Relaxed structures: HfZrSi2O8

The amount of V in HfZrSi2O8 was varied, by putting it in place of one Si atom (site 2 of 2) in cells of 48 and 24 atoms. In each cell the atoms and the lattice relaxed.

V substituting for Si (site 2 of 2) in HfZrSi2O8 (Cm), 12.5% V, spin-polarized, relaxed in r2SCAN:
48
Lattice="3.7533 1.9127 6.1804 -3.7533 1.9127 6.1804 0 -12.197 -0.02" pbc="T T T"
O 0 -1.616 0.342
Hf 0 -10.448 1.578
O 0 -3.604 1.756
Si 0 -1.82 1.999
O 0 -8.186 2.191
O 0 -0.141 2.295
O 0 -10.309 3.772
O -1.926 -8.166 3.831
O 1.926 -8.166 3.831
O -1.895 -4.049 3.793
O 1.895 -4.049 3.793
O 0 -2.113 3.838
Si -1.897 -2.386 4.16
Si 1.897 -2.386 4.16
V 0 -8.499 4.306
O -1.892 -0.625 4.399
O 1.892 -0.625 4.399
O 0 -6.572 4.47
Zr -1.885 -5.891 4.584
Zr 1.885 -5.891 4.584
Zr 0 0.088 4.591
O -1.884 -2.621 5.814
O 1.884 -2.621 5.814
O 0 -8.868 5.943
O -1.867 -5.756 6.512
O 1.867 -5.756 6.512
O 0 0.344 6.525
Hf -1.878 -2.429 7.747
Hf 1.878 -2.429 7.747
Hf 0 -8.487 7.934
O -1.875 -7.778 7.928
O 1.875 -7.778 7.928
O 0 -1.689 7.912
Si -1.928 -5.975 8.161
Si 1.928 -5.975 8.161
Si 0 0.106 8.17
O 0 -6.268 8.481
O -1.913 -4.284 8.492
O 1.913 -4.284 8.492
O -1.869 -0.177 8.475
O 1.869 -0.177 8.475
O 0 1.805 8.532
O 0 -8.239 10.042
O 0 -0.202 10.022
Si 0 -6.505 10.337
O 0 -4.734 10.568
Zr 0 2.052 10.789
O 0 -6.742 11.995

V substituting for Si (site 2 of 2) in HfZrSi2O8 (Cm), 12.5% V, spin-polarized, relaxed in PBEsol:
48
Lattice="3.7549 1.9102 6.1723 -3.7549 1.9102 6.1723 0 -12.197 -0.015" pbc="T T T"
O 0 -1.614 0.333
Hf 0 -10.442 1.59
O 0 -3.604 1.756
Si 0 -1.818 1.995
O 0 -8.194 2.185
O 0 -0.134 2.296
O 0 -10.304 3.777
O -1.92 -8.162 3.833
O 1.92 -8.162 3.833
O -1.896 -4.059 3.794
O 1.896 -4.059 3.794
O 0 -2.11 3.841
Si -1.894 -2.388 4.161
Si 1.894 -2.388 4.161
V 0 -8.497 4.303
O 0 -6.578 4.449
O -1.891 -0.623 4.393
O 1.891 -0.623 4.393
Zr -1.884 -5.903 4.571
Zr 1.884 -5.903 4.571
Zr 0 0.089 4.577
O -1.883 -2.621 5.819
O 1.883 -2.621 5.819
O 0 -8.866 5.941
O -1.858 -5.764 6.494
O 1.858 -5.764 6.494
O 0 0.342 6.506
Hf -1.879 -2.427 7.747
Hf 1.879 -2.427 7.747
Hf 0 -8.49 7.931
O -1.874 -7.783 7.923
O 1.874 -7.783 7.923
O 0 -1.691 7.907
Si -1.926 -5.979 8.151
Si 1.926 -5.979 8.151
Si 0 0.102 8.158
O 0 -6.274 8.475
O -1.912 -4.284 8.482
O 1.912 -4.284 8.482
O -1.871 -0.185 8.463
O 1.871 -0.185 8.463
O 0 1.806 8.52
O 0 -8.25 10.038
O 0 -0.199 10.016
Si 0 -6.511 10.333
O 0 -4.739 10.561
Zr 0 2.042 10.768
O 0 -6.748 11.994

V substituting for Si (site 2 of 2) in HfZrSi2O8 (Cm), 25% V, spin-polarized, relaxed in r2SCAN:
24
Lattice="-1.8899 -6.1357 -0.0113 3.7691 1.9289 6.2056 -3.7694 1.9224 6.2077" pbc="T T T"
Hf -1.881 -4.324 1.755
Si 0.04 -1.8 1.987
O -1.872 -2.103 2.311
O 0.034 -0.096 2.352
O -0.046 -2.094 3.844
O -1.894 -4.062 3.863
Si -1.873 -2.341 4.166
O -1.873 -0.579 4.401
O 1.865 -0.497 4.491
Zr -0.013 0.182 4.624
O -1.886 -2.576 5.831
O 1.884 -2.78 5.962
O 0.001 0.31 6.54
O -3.784 0.35 6.546
Hf -1.89 -2.451 7.782
O -3.77 -1.692 7.953
O 0 -1.693 7.962
Si -0.075 0.112 8.194
O -1.892 -0.182 8.403
O -0.047 1.794 8.498
O -1.864 -2.295 9.975
O 0.045 -0.157 10.043
V -1.891 -0.498 10.528
Zr 0.004 2.057 10.812

V substituting for Si (site 2 of 2) in HfZrSi2O8 (Cm), 25% V, spin-polarized, relaxed in PBEsol:
24
Lattice="-1.8889 -6.1321 -0.0071 3.7689 1.923 6.1944 -3.771 1.9182 6.1971" pbc="T T T"
Hf -1.883 -4.322 1.759
Si 0.045 -1.802 1.981
O -1.88 -2.106 2.311
O 0.034 -0.093 2.345
O -0.041 -2.087 3.842
O -1.894 -4.071 3.866
Si -1.875 -2.344 4.168
O -1.875 -0.579 4.399
O 1.866 -0.502 4.465
Zr -0.012 0.17 4.608
O -1.886 -2.578 5.836
O 1.88 -2.779 5.957
O -3.793 0.344 6.524
O 0.013 0.302 6.52
Hf -1.892 -2.447 7.782
O -3.776 -1.695 7.945
O 0 -1.701 7.954
Si -0.063 0.106 8.181
O -1.893 -0.195 8.385
O -0.046 1.795 8.486
O -1.867 -2.294 9.968
O 0.037 -0.159 10.035
V -1.892 -0.5 10.512
Zr 0.001 2.046 10.782
